Relaxed structures: W

One point defect at a time was put into pure W: W vacancy; B interstitial. The perfect cell has 32 atoms. Its lattice was held, and the atoms relaxed.

A neutral W vacancy in W (Im-3m), 32-atom cell, relaxed in r2SCAN (VASP):
{"group": "Fm-3m", "cell": {"a": 12.69}, "sites": [["W", "4b", 0, 0, 0.5], ["W", "8c", 0.25, 0.25, 0.25], ["W", "24d", 0, 0.25, 0.25], ["W", "24e", 0, 0, 0.2479], ["W", "32f", 0.1239, 0.1239, 0.1239], ["W", "32f", 0.1248, 0.1248, 0.3752]]}

A neutral B interstitial in W (Im-3m), 32-atom cell, relaxed in r2SCAN (VASP):
{"group": "I4/mmm", "cell": {"a": 8.973, "c": 12.69}, "sites": [["B", "2a", 0, 0, 0], ["W", "4e", 0, 0, 0.1547], ["W", "4e", 0, 0, 0.3797], ["W", "8g", 0, 0.5, 0.1241], ["W", "8i", 0, 0.2465, 0], ["W", "8j", 0, 0.2516, 0.5], ["W", "16m", 0.2492, 0.2492, 0.1254], ["W", "16n", 0, 0.2547, 0.2537]]}

A neutral B interstitial in W (Im-3m), 32-atom cell, relaxed in PBE (Quantum ESPRESSO):
{"group": "I4/mmm", "cell": {"a": 9.006, "c": 12.736}, "sites": [["B", "2a", 0, 0, 0], ["W", "4e", 0, 0, 0.1551], ["W", "4e", 0, 0, 0.3799], ["W", "8g", 0, 0.5, 0.124], ["W", "8i", 0, 0.2461, 0], ["W", "8j", 0, 0.2518, 0.5], ["W", "16m", 0.2491, 0.2491, 0.1254], ["W", "16n", 0, 0.2549, 0.2538]]}
